Relaxed structures: CsTlCl3

A uniaxial stress strained CsTlCl3 along [110]. Positive strain is tensile. The atoms and the rest of the lattice relaxed, so that the only stress is the imposed one.

CsTlCl3 (Fm-3m), unstable to distortion according to a learned potential, relaxed in PBEsol (Quantum ESPRESSO):
{"group": "Fm-3m", "cell": {"a": 11.027}, "sites": [["Cl", "24e", 0, 0, 0.2359], ["Cs", "8c", 0.25, 0.25, 0.25], ["Tl", "4a", 0, 0, 0], ["Tl", "4b", 0, 0, 0.5]]}

CsTlCl3 (Fm-3m), unstable to distortion according to a learned potential, relaxed in rSCAN (VASP):
{"group": "Fm-3m", "cell": {"a": 11.148}, "sites": [["Cl", "24e", 0, 0, 0.2336], ["Cs", "8c", 0.25, 0.25, 0.25], ["Tl", "4a", 0, 0, 0], ["Tl", "4b", 0, 0, 0.5]]}

CsTlCl3 (Fm-3m), unstable to distortion according to a learned potential, relaxed in LDA (CP2K):
{"group": "Fm-3m", "cell": {"a": 10.845}, "sites": [["Cl", "24e", 0, 0, 0.2386], ["Cs", "8c", 0.25, 0.25, 0.25], ["Tl", "4a", 0, 0, 0], ["Tl", "4b", 0, 0, 0.5]]}

CsTlCl3 (Fm-3m), -1% uniaxial strain along [110], relaxed in r2SCAN (VASP):
{"group": "Immm", "cell": {"a": 7.812, "b": 7.951, "c": 11.168}, "sites": [["Cl", "4i", 0, 0, 0.2336], ["Cl", "8n", 0.2354, 0.2318, 0], ["Cs", "4j", 0, 0.5, 0.2516], ["Tl", "2a", 0, 0, 0], ["Tl", "2c", 0, 0, 0.5]]}

CsTlCl3 (Fm-3m), -1% uniaxial strain along [110], relaxed in PBEsol (Quantum ESPRESSO):
{"group": "Immm", "cell": {"a": 7.719, "b": 7.867, "c": 11.035}, "sites": [["Cl", "4i", 0, 0, 0.2359], ["Cl", "8n", 0.2383, 0.2337, 0], ["Cs", "4j", 0, 0.5, 0.2536], ["Tl", "2a", 0, 0, 0], ["Tl", "2c", 0, 0, 0.5]]}

CsTlCl3 (Fm-3m), -1% uniaxial strain along [110], relaxed in rSCAN (VASP):
{"group": "Immm", "cell": {"a": 7.804, "b": 7.946, "c": 11.156}, "sites": [["Cl", "4i", 0, 0, 0.2336], ["Cl", "8n", 0.2358, 0.2315, 0], ["Cs", "4j", 0, 0.5, 0.2522], ["Tl", "2a", 0, 0, 0], ["Tl", "2c", 0, 0, 0.5]]}

CsTlCl3 (Fm-3m), -1% uniaxial strain along [110], relaxed in LDA (CP2K):
{"group": "Immm", "cell": {"a": 7.592, "b": 7.731, "c": 10.85}, "sites": [["Cl", "4i", 0, 0, 0.2386], ["Cl", "8n", 0.2405, 0.2368, 0], ["Cs", "4j", 0, 0.5, 0.2516], ["Tl", "2a", 0, 0, 0], ["Tl", "2c", 0, 0, 0.5]]}

CsTlCl3 (Fm-3m), +1% uniaxial strain along [110], relaxed in r2SCAN (VASP):
{"group": "Immm", "cell": {"a": 7.835, "b": 7.97, "c": 11.155}, "sites": [["Cl", "4i", 0, 0, 0.2335], ["Cl", "8n", 0.2352, 0.2316, 0], ["Cs", "4j", 0, 0.5, 0.2518], ["Tl", "2a", 0, 0, 0], ["Tl", "2c", 0, 0, 0.5]]}

CsTlCl3 (Fm-3m), +1% uniaxial strain along [110], relaxed in PBEsol (Quantum ESPRESSO):
{"group": "Immm", "cell": {"a": 7.733, "b": 7.875, "c": 11.025}, "sites": [["Cl", "4i", 0, 0, 0.2359], ["Cl", "8n", 0.2381, 0.2336, 0], ["Cs", "4j", 0, 0.5, 0.2537], ["Tl", "2a", 0, 0, 0], ["Tl", "2c", 0, 0, 0.5]]}

CsTlCl3 (Fm-3m), +1% uniaxial strain along [110], relaxed in rSCAN (VASP):
{"group": "Immm", "cell": {"a": 7.823, "b": 7.962, "c": 11.144}, "sites": [["Cl", "4i", 0, 0, 0.2335], ["Cl", "8n", 0.2355, 0.2314, 0], ["Cs", "4j", 0, 0.5, 0.2522], ["Tl", "2a", 0, 0, 0], ["Tl", "2c", 0, 0, 0.5]]}

CsTlCl3 (Fm-3m), +1% uniaxial strain along [110], relaxed in LDA (CP2K):
{"group": "Immm", "cell": {"a": 7.607, "b": 7.745, "c": 10.841}, "sites": [["Cl", "4i", 0, 0, 0.2385], ["Cl", "8n", 0.2404, 0.2366, 0], ["Cs", "4j", 0, 0.5, 0.2517], ["Tl", "2a", 0, 0, 0], ["Tl", "2c", 0, 0, 0.5]]}

CsTlCl3 (Fm-3m), +2% uniaxial strain along [110], relaxed in r2SCAN (VASP):
{"group": "Immm", "cell": {"a": 7.778, "b": 8.049, "c": 11.151}, "sites": [["Cl", "4i", 0, 0, 0.2334], ["Cl", "8n", 0.2368, 0.2298, 0], ["Cs", "4j", 0, 0.5, 0.2535], ["Tl", "2a", 0, 0, 0], ["Tl", "2c", 0, 0, 0.5]]}

CsTlCl3 (Fm-3m), +2% uniaxial strain along [110], relaxed in PBEsol (Quantum ESPRESSO):
{"group": "Immm", "cell": {"a": 7.675, "b": 7.953, "c": 11.027}, "sites": [["Cl", "4i", 0, 0, 0.2358], ["Cl", "8n", 0.2402, 0.2312, 0], ["Cs", "4j", 0, 0.5, 0.258], ["Tl", "2a", 0, 0, 0], ["Tl", "2c", 0, 0, 0.5]]}

CsTlCl3 (Fm-3m), +2% uniaxial strain along [110], relaxed in rSCAN (VASP):
{"group": "Immm", "cell": {"a": 7.768, "b": 8.041, "c": 11.142}, "sites": [["Cl", "4i", 0, 0, 0.2335], ["Cl", "8n", 0.2372, 0.2294, 0], ["Cs", "4j", 0, 0.5, 0.2544], ["Tl", "2a", 0, 0, 0], ["Tl", "2c", 0, 0, 0.5]]}

CsTlCl3 (Fm-3m), +2% uniaxial strain along [110], relaxed in LDA (CP2K):
{"group": "Immm", "cell": {"a": 7.55, "b": 7.822, "c": 10.839}, "sites": [["Cl", "4i", 0, 0, 0.2384], ["Cl", "8n", 0.242, 0.2347, 0], ["Cs", "4j", 0, 0.5, 0.2534], ["Tl", "2a", 0, 0, 0], ["Tl", "2c", 0, 0, 0.5]]}

CsTlCl3 (Fm-3m), +2% uniaxial strain along [110], other dimensions held, relaxed in r2SCAN (VASP):
{"group": "Immm", "cell": {"a": 7.891, "b": 8.049, "c": 11.16}, "sites": [["Cl", "4i", 0, 0, 0.2329], ["Cl", "8n", 0.2347, 0.2302, 0], ["Cs", "4j", 0, 0.5, 0.2529], ["Tl", "2a", 0, 0, 0], ["Tl", "2c", 0, 0, 0.5]]}

CsTlCl3 (Fm-3m), +2% uniaxial strain along [110], other dimensions held, relaxed in PBEsol (Quantum ESPRESSO):
{"group": "Immm", "cell": {"a": 7.797, "b": 7.953, "c": 11.027}, "sites": [["Cl", "4i", 0, 0, 0.2353], ["Cl", "8n", 0.2375, 0.2319, 0], ["Cs", "4j", 0, 0.5, 0.2553], ["Tl", "2a", 0, 0, 0], ["Tl", "2c", 0, 0, 0.5]]}

CsTlCl3 (Fm-3m), +2% uniaxial strain along [110], other dimensions held, relaxed in rSCAN (VASP):
{"group": "Immm", "cell": {"a": 7.883, "b": 8.041, "c": 11.149}, "sites": [["Cl", "4i", 0, 0, 0.2329], ["Cl", "8n", 0.235, 0.2298, 0], ["Cs", "4j", 0, 0.5, 0.2536], ["Tl", "2a", 0, 0, 0], ["Tl", "2c", 0, 0, 0.5]]}

CsTlCl3 (Fm-3m), +2% uniaxial strain along [110], other dimensions held, relaxed in LDA (CP2K):
{"group": "Immm", "cell": {"a": 7.668, "b": 7.822, "c": 10.845}, "sites": [["Cl", "4i", 0, 0, 0.238], ["Cl", "8n", 0.2398, 0.2353, 0], ["Cs", "4j", 0, 0.5, 0.2525], ["Tl", "2a", 0, 0, 0], ["Tl", "2c", 0, 0, 0.5]]}
